Hexagonal LiAl2B6 from first principles

LiAl2B6 was modelled from MgAl2B6 (P6/mmm) by replacing Mg by Li.

Method
r2SCAN: meta-GGA DFT (our DFT code), gave the structure
HSE06: hybrid DFT (our DFT code), relaxed for itself
PBEsol: plane-wave DFT (our DFT code), relaxed for itself
RPA@r2SCAN: random-phase approximation (VASP), at the r2SCAN geometry

Computing times, on virtual CPUs of a shared AMD EPYC server
Method | k-points | One run
r2SCAN (our DFT code) | 7×7×10 | 21 s on 1 CPU
r2SCAN (VASP) | 7×7×10 | not given
PBEsol (our DFT code) | 7×7×10 | 11 s on 1 CPU
SCAN (VASP) | 7×7×10 | not given
HSE06 (our DFT code) | 7×7×10 | 42 s on 2 CPUs
RPA@r2SCAN (VASP) | n/a | not given
One run is the wall time to compute the 9-atom cell from scratch, at fixed geometry with those k-points, plus any analysis of its bands, orbitals and charges, which differs between methods. The RPA's time for a cell covers about twenty starts of its program, on the primitive cell and several k-meshes, which count as one run.

r2SCAN: This metal's shear constants change too much with the k-mesh or smearing to give. The RPA's numerical error is about 5 meV per atom in a crystal with a clear gap and 15 in one without, or at times three times that, so it doesn't resolve smaller differences. HSE06 tends to make a metal's bands too wide and its moments too large, so a GGA is often nearer to measurement. The density of states is a broadened average over interpolated bands, and can be 20% or more from the value at the Fermi level itself.

Structure
data_LiAl2B6
_symmetry_space_group_name_H-M 'P6/mmm'
_symmetry_Int_Tables_number 191
_cell_length_a 5.19
_cell_length_b 5.19
_cell_length_c 3.214
_cell_angle_alpha 90
_cell_angle_beta 90
_cell_angle_gamma 120
loop_
_atom_site_label
_atom_site_fract_x
_atom_site_fract_y
_atom_site_fract_z
B1 0 0.3331 0.5
Li1 0 0 0
Al1 0.3333 0.6667 0

Stability
At 0 K, PBEsol finds no imaginary vibration at the zone centre.

Properties
Property | r2SCAN | HSE06 | PBEsol | RPA@r2SCAN
Formation energy (eV/atom) | −0.160 | −0.146 | −0.150 | −0.157
Volume per atom (Å³) | 8.33 | 8.30 | 8.29 | n/a
Bulk modulus (GPa) | 181 | 184 | 178 | n/a
Density of states at E_F (states/eV per atom) | 0.16 | 0.12 | 0.17 | n/a
Highest phonon at Γ (cm⁻¹) | n/a | 943 | 911 | n/a

It has no band gap in r2SCAN, and the states at the Fermi level are mainly B p. It has none in HSE06 either.